Relaxed structures: In2PAs

In In2PAs, every In atom was replaced by Al or Ga. Each began in the structure of In2PAs, and the atoms and the lattice relaxed within its symmetry.

In2PAs (Cm), relaxed in r2SCAN (VASP):
{"group": "Cm", "cell": {"a": 18.49, "b": 4.249, "c": 8.5, "beta": 103.29}, "sites": [["As", "2a", 0.248, 0.5, 0.1242], ["As", "2a", 0.417, 0, 0.461], ["As", "2a", 0.4182, 0, 0.9565], ["In", "2a", 0.0027, 0, 0.5026], ["In", "2a", 0.0046, 0, 0.001], ["In", "2a", 0.1646, 0.5, 0.3375], ["In", "2a", 0.1652, 0.5, 0.8274], ["In", "2a", 0.3293, 0, 0.6651], ["In", "2a", 0.3338, 0, 0.1663], ["P", "2a", 0.0837, 0, 0.2938], ["P", "2a", 0.0848, 0, 0.7906], ["P", "2a", 0.2482, 0.5, 0.624]]}

In2PAs (Cm), relaxed in PBEsol (VASP):
{"group": "Cm", "cell": {"a": 18.407, "b": 4.235, "c": 8.472, "beta": 103.31}, "sites": [["As", "2a", 0.0817, 0.5, 0.0437], ["As", "2a", 0.0831, 0.5, 0.5388], ["As", "2a", 0.2521, 0, 0.8759], ["In", "2a", 0.1662, 0.5, 0.8337], ["In", "2a", 0.171, 0.5, 0.335], ["In", "2a", 0.3349, 0, 0.1729], ["In", "2a", 0.3355, 0, 0.6623], ["In", "2a", 0.4952, 0.5, 0.9989], ["In", "2a", 0.4972, 0.5, 0.4972], ["P", "2a", 0.2518, 0, 0.376], ["P", "2a", 0.4151, 0.5, 0.2094], ["P", "2a", 0.4163, 0.5, 0.7062]]}

Al2PAs (Cm), relaxed in r2SCAN (VASP):
{"group": "Cm", "cell": {"a": 17.162, "b": 3.942, "c": 7.886, "beta": 103.28}, "sites": [["Al", "2a", 0.1663, 0.5, 0.8336], ["Al", "2a", 0.1708, 0.5, 0.335], ["Al", "2a", 0.335, 0, 0.1731], ["Al", "2a", 0.3355, 0, 0.6621], ["Al", "2a", 0.4953, 0.5, 0.9989], ["Al", "2a", 0.4971, 0.5, 0.4973], ["As", "2a", 0.0818, 0.5, 0.0434], ["As", "2a", 0.083, 0.5, 0.539], ["As", "2a", 0.252, 0, 0.876], ["P", "2a", 0.2519, 0, 0.376], ["P", "2a", 0.4152, 0.5, 0.2096], ["P", "2a", 0.4162, 0.5, 0.7061]]}

Al2PAs (Cm), relaxed in PBEsol (VASP):
{"group": "Cm", "cell": {"a": 17.159, "b": 3.945, "c": 7.89, "beta": 103.29}, "sites": [["Al", "2a", 0.003, 0, 0.5029], ["Al", "2a", 0.005, 0, 0.0012], ["Al", "2a", 0.1644, 0.5, 0.3381], ["Al", "2a", 0.165, 0.5, 0.8265], ["Al", "2a", 0.3289, 0, 0.665], ["Al", "2a", 0.3338, 0, 0.1663], ["As", "2a", 0.2478, 0.5, 0.124], ["As", "2a", 0.417, 0, 0.4613], ["As", "2a", 0.4183, 0, 0.9564], ["P", "2a", 0.0838, 0, 0.294], ["P", "2a", 0.085, 0, 0.7904], ["P", "2a", 0.2481, 0.5, 0.624]]}

Ga2PAs (Cm), relaxed in r2SCAN (VASP):
{"group": "Cm", "cell": {"a": 17.108, "b": 3.931, "c": 7.864, "beta": 103.28}, "sites": [["As", "2a", 0.0817, 0.5, 0.0432], ["As", "2a", 0.0831, 0.5, 0.539], ["As", "2a", 0.2519, 0, 0.8761], ["Ga", "2a", 0.1662, 0.5, 0.8334], ["Ga", "2a", 0.171, 0.5, 0.3348], ["Ga", "2a", 0.3349, 0, 0.1735], ["Ga", "2a", 0.3355, 0, 0.6621], ["Ga", "2a", 0.495, 0.5, 0.9989], ["Ga", "2a", 0.4972, 0.5, 0.4973], ["P", "2a", 0.2519, 0, 0.3761], ["P", "2a", 0.4151, 0.5, 0.2099], ["P", "2a", 0.4163, 0.5, 0.706]]}

Ga2PAs (Cm), held on the lattice of In2PAs, relaxed in r2SCAN (VASP):
{"group": "Cm", "cell": {"a": 18.491, "b": 4.25, "c": 8.501, "beta": 103.29}, "sites": [["As", "2a", 0.2485, 0.5, 0.1242], ["As", "2a", 0.4172, 0, 0.4601], ["As", "2a", 0.4179, 0, 0.9575], ["Ga", "2a", 0.0031, 0, 0.503], ["Ga", "2a", 0.0042, 0, 0.0006], ["Ga", "2a", 0.1648, 0.5, 0.3387], ["Ga", "2a", 0.1651, 0.5, 0.8264], ["Ga", "2a", 0.3293, 0, 0.6644], ["Ga", "2a", 0.3337, 0, 0.1671], ["P", "2a", 0.084, 0, 0.2946], ["P", "2a", 0.0847, 0, 0.7897], ["P", "2a", 0.2475, 0.5, 0.6238]]}

Ga2PAs (Cm), held on the lattice of In2PAs, relaxed in PBEsol (VASP):
{"group": "Cm", "cell": {"a": 18.407, "b": 4.235, "c": 8.472, "beta": 103.31}, "sites": [["As", "2a", 0.2484, 0.5, 0.1241], ["As", "2a", 0.4172, 0, 0.4602], ["As", "2a", 0.418, 0, 0.9575], ["Ga", "2a", 0.0033, 0, 0.503], ["Ga", "2a", 0.0044, 0, 0.0008], ["Ga", "2a", 0.1646, 0.5, 0.3387], ["Ga", "2a", 0.1651, 0.5, 0.8262], ["Ga", "2a", 0.3292, 0, 0.6645], ["Ga", "2a", 0.3336, 0, 0.1669], ["P", "2a", 0.084, 0, 0.2946], ["P", "2a", 0.0847, 0, 0.7898], ["P", "2a", 0.2475, 0.5, 0.6238]]}
